Relaxed structures: PdAu3Sn

Biaxial strain was applied to PdAu3Sn in the (0001) plane. Positive strain is tensile. Indices refer to the conventional cell of the ordered crystal (P3m1). The atoms and the rest of the lattice relaxed, so that the only stress is the imposed one.

PdAu3Sn (P3m1), -0.75% biaxial strain in the (0001) plane, relaxed in r2SCAN (VASP):
{"group": "P3m1", "cell": {"a": 4.449, "c": 5.706}, "sites": [["Au", "1a", 0, 0, 0.1533], ["Au", "1b", "1/3", "2/3", 0.963], ["Au", "1c", "2/3", "1/3", 0.804], ["Pd", "1a", 0, 0, 0.6309], ["Sn", "1b", "1/3", "2/3", 0.4488]]}

PdAu3Sn (P3m1), -0.75% biaxial strain in the (0001) plane, relaxed in PBE (GPAW):
{"group": "P3m1", "cell": {"a": 4.51, "c": 5.737}, "sites": [["Au", "1a", 0, 0, 0.1522], ["Au", "1b", "1/3", "2/3", 0.9632], ["Au", "1c", "2/3", "1/3", 0.8016], ["Pd", "1a", 0, 0, 0.6316], ["Sn", "1b", "1/3", "2/3", 0.4513]]}

PdAu3Sn (P3m1), -1.5% biaxial strain in the (0001) plane, relaxed in r2SCAN (VASP):
{"group": "P3m1", "cell": {"a": 4.415, "c": 5.767}, "sites": [["Au", "1a", 0, 0, 0.1563], ["Au", "1b", "1/3", "2/3", 0.964], ["Au", "1c", "2/3", "1/3", 0.8036], ["Pd", "1a", 0, 0, 0.6295], ["Sn", "1b", "1/3", "2/3", 0.4467]]}

PdAu3Sn (P3m1), -1.5% biaxial strain in the (0001) plane, relaxed in PBE (GPAW):
{"group": "P3m1", "cell": {"a": 4.476, "c": 5.796}, "sites": [["Au", "1a", 0, 0, 0.1551], ["Au", "1b", "1/3", "2/3", 0.9639], ["Au", "1c", "2/3", "1/3", 0.8013], ["Pd", "1a", 0, 0, 0.6304], ["Sn", "1b", "1/3", "2/3", 0.4493]]}

PdAu3Sn (P3m1), -2.25% biaxial strain in the (0001) plane, relaxed in r2SCAN (VASP):
{"group": "P3m1", "cell": {"a": 4.382, "c": 5.831}, "sites": [["Au", "1a", 0, 0, 0.1595], ["Au", "1b", "1/3", "2/3", 0.9652], ["Au", "1c", "2/3", "1/3", 0.8027], ["Pd", "1a", 0, 0, 0.6277], ["Sn", "1b", "1/3", "2/3", 0.4448]]}

PdAu3Sn (P3m1), -2.25% biaxial strain in the (0001) plane, relaxed in PBE (GPAW):
{"group": "P3m1", "cell": {"a": 4.442, "c": 5.86}, "sites": [["Au", "1a", 0, 0, 0.1583], ["Au", "1b", "1/3", "2/3", 0.9649], ["Au", "1c", "2/3", "1/3", 0.8008], ["Pd", "1a", 0, 0, 0.6287], ["Sn", "1b", "1/3", "2/3", 0.4474]]}

PdAu3Sn (P3m1), -2.25% biaxial strain in the (0001) plane, other dimensions held, relaxed in r2SCAN (VASP):
{"group": "P3m1", "cell": {"a": 4.382, "c": 5.65}, "sites": [["Au", "1a", 0, 0, 0.1559], ["Au", "1b", "1/3", "2/3", 0.9628], ["Au", "1c", "2/3", "1/3", 0.8022], ["Pd", "1a", 0, 0, 0.6323], ["Sn", "1b", "1/3", "2/3", 0.4468]]}

PdAu3Sn (P3m1), -2.25% biaxial strain in the (0001) plane, other dimensions held, relaxed in PBE (GPAW):
{"group": "P3m1", "cell": {"a": 4.442, "c": 5.685}, "sites": [["Au", "1a", 0, 0, 0.155], ["Au", "1b", "1/3", "2/3", 0.9631], ["Au", "1c", "2/3", "1/3", 0.8001], ["Pd", "1a", 0, 0, 0.6327], ["Sn", "1b", "1/3", "2/3", 0.4491]]}
